Crystal record: Pr3MnBi5 (P63/mcm)

The starting structure is Materials Project mp-569791.

VASP relaxed the atoms and the lattice in PBE, with PBE PAW potentials (Mn_pv, Pr_3, Bi), a 520 eV cutoff, Gaussian smearing of 0.1 eV and 3×3×4 k-points along the computed cell's own vectors. The spins are collinear and spin–orbit coupling is left out, so no moment has an orbital part. An atom's moment is the part within a sphere round it, so the atoms' moments needn't add up to the cell's. In a test, such moments on V to Ni lay typically 0.2 to 0.4 μB from measured ordered moments. In a test, a search of spin orders like the one below ended with antiparallel spins for three in four known antiferromagnets, and with parallel ones for seven in eight ferromagnets.

Computing times, on virtual CPUs of a shared Intel Xeon server
Method | k-points | Work | Runs | Total CPU time
PBE (VASP) | 3×3×4 | 1 cell of 18 atoms, relaxed | 4 | 77 min
A total includes any relaxation, mostly from another method's geometry, and further runs for band edges, spin states, other properties or references, whose cells and meshes can differ.

The 4f electrons of Pr are frozen in the core, as in Pr³⁺, so no computed moment includes theirs. By Hund's rules the free ion has 3.2 μB, from spin and orbit together, and a crystal's field can lower that. The PBE formation energy is against the pure elements, each relaxed by the same method, and has no fitted corrections. In a test on known compounds, such values lay typically 0.05 eV per atom from measured enthalpies, and over 0.18 in one case of ten. It doesn't show whether the crystal is stable against other compounds.

Property | Method and value
Net spin moment of the 18-atom cell, without the 4f electrons of Pr | PBE gives 6.90 μB
Formation energy | PBE gives −0.548 eV/atom
Volume | PBE gives 29.75 Å³ per atom

In PBE the state given has parallel spins, and no gap or one of under 0.1 eV. Its spins started with sizes of 4 μB on Mn. The crystal was first relaxed from a start with parallel spins, and one other pattern of signs was then tried at that geometry. The first state is the one given. The other had antiparallel spins that cancel, and lay 56 meV per atom of Mn above it. An order that wasn't tried may lie lower. The relaxation kept the symmetry of the atoms and their starting spins. Any distortions of under 0.02 Å were then averaged out.

The crystal is hexagonal (P63/mcm). Its 18-atom cell in fractional coordinates:
a, b, c = 9.693, 9.693, 6.58 Å; α, β, γ = 90°, 90°, 120°
Mn 0 0 0.5
Mn 0 0 0
Pr 0.6191 0 0.25
Pr 0 0.6191 0.25
Pr 0 0.3809 0.75
Pr 0.3809 0.3809 0.25
Pr 0.3809 0 0.75
Pr 0.6191 0.6191 0.75
Bi 0 0.7481 0.75
Bi 0.2519 0.2519 0.75
Bi 0.7481 0.7481 0.25
Bi 0.6667 0.3333 0
Bi 0.6667 0.3333 0.5
Bi 0.2519 0 0.25
Bi 0.3333 0.6667 0
Bi 0.7481 0 0.75
Bi 0 0.2519 0.25
Bi 0.3333 0.6667 0.5

Spin moments in μB, without the 4f electrons of Pr, in the same order of atoms:
PBE: 3.66 3.66 0.01 0.01 0.01 0.01 0.01 0.01 −0.10 −0.10 −0.10 −0.06 −0.06 −0.10 −0.06 −0.10 −0.10 −0.06

The measured lattice constant a is 9.5849 Å at 193 K (Zelinska et al., 2008; one of 2 reports), while PBE gives 9.693 Å. The measured lattice constant c is 6.4311 Å at 193 K (Zelinska et al., 2008; one of 2 reports), while PBE gives 6.580 Å.